Relaxed structures: MnCo2Si

In MnCo2Si, one Mn atom in 8 was replaced by In or Au. All runs used one cell of 32 atoms, in which the atoms and the lattice relaxed.

In substituting for Mn in MnCo2Si (Fm-3m), 1 in 8, spin-polarized, relaxed in r2SCAN:
{"group": "Fm-3m", "cell": {"a": 11.245}, "sites": [["Co", "32f", 0.125, 0.125, 0.375], ["Co", "32f", 0.1282, 0.1282, 0.1282], ["In", "4a", 0, 0, 0], ["Mn", "4b", 0, 0, 0.5], ["Mn", "24d", 0, 0.25, 0.25], ["Si", "8c", 0.25, 0.25, 0.25], ["Si", "24e", 0, 0, 0.2547]]}

In substituting for Mn in MnCo2Si (Fm-3m), 1 in 8, spin-polarized, relaxed in PBEsol:
{"group": "Fm-3m", "cell": {"a": 11.198}, "sites": [["Co", "32f", 0.125, 0.125, 0.375], ["Co", "32f", 0.1284, 0.1284, 0.1284], ["In", "4a", 0, 0, 0], ["Mn", "4b", 0, 0, 0.5], ["Mn", "24d", 0, 0.25, 0.25], ["Si", "8c", 0.25, 0.25, 0.25], ["Si", "24e", 0, 0, 0.2552]]}

In substituting for Mn in MnCo2Si (Fm-3m), 1 in 8, spin-polarized, relaxed in r2SCAN+rVV10:
{"group": "Fm-3m", "cell": {"a": 11.217}, "sites": [["Co", "32f", 0.1251, 0.1251, 0.3749], ["Co", "32f", 0.1282, 0.1282, 0.1282], ["In", "4a", 0, 0, 0], ["Mn", "4b", 0, 0, 0.5], ["Mn", "24d", 0, 0.25, 0.25], ["Si", "8c", 0.25, 0.25, 0.25], ["Si", "24e", 0, 0, 0.2546]]}

Au substituting for Mn in MnCo2Si (Fm-3m), 1 in 8, spin-polarized, relaxed in r2SCAN:
{"group": "Fm-3m", "cell": {"a": 11.267}, "sites": [["Au", "4a", 0, 0, 0], ["Co", "32f", 0.1251, 0.1251, 0.3749], ["Co", "32f", 0.1262, 0.1262, 0.1262], ["Mn", "4b", 0, 0, 0.5], ["Mn", "24d", 0, 0.25, 0.25], ["Si", "8c", 0.25, 0.25, 0.25], ["Si", "24e", 0, 0, 0.2567]]}

Au substituting for Mn in MnCo2Si (Fm-3m), 1 in 8, spin-polarized, relaxed in PBEsol:
{"group": "Fm-3m", "cell": {"a": 11.176}, "sites": [["Au", "4a", 0, 0, 0], ["Co", "32f", 0.1246, 0.1246, 0.3754], ["Co", "32f", 0.1297, 0.1297, 0.1297], ["Mn", "4b", 0, 0, 0.5], ["Mn", "24d", 0, 0.25, 0.25], ["Si", "8c", 0.25, 0.25, 0.25], ["Si", "24e", 0, 0, 0.2524]]}

Au substituting for Mn in MnCo2Si (Fm-3m), 1 in 8, spin-polarized, relaxed in r2SCAN+rVV10:
{"group": "Fm-3m", "cell": {"a": 11.238}, "sites": [["Au", "4a", 0, 0, 0], ["Co", "32f", 0.1252, 0.1252, 0.3748], ["Co", "32f", 0.1262, 0.1262, 0.1262], ["Mn", "4b", 0, 0, 0.5], ["Mn", "24d", 0, 0.25, 0.25], ["Si", "8c", 0.25, 0.25, 0.25], ["Si", "24e", 0, 0, 0.2566]]}
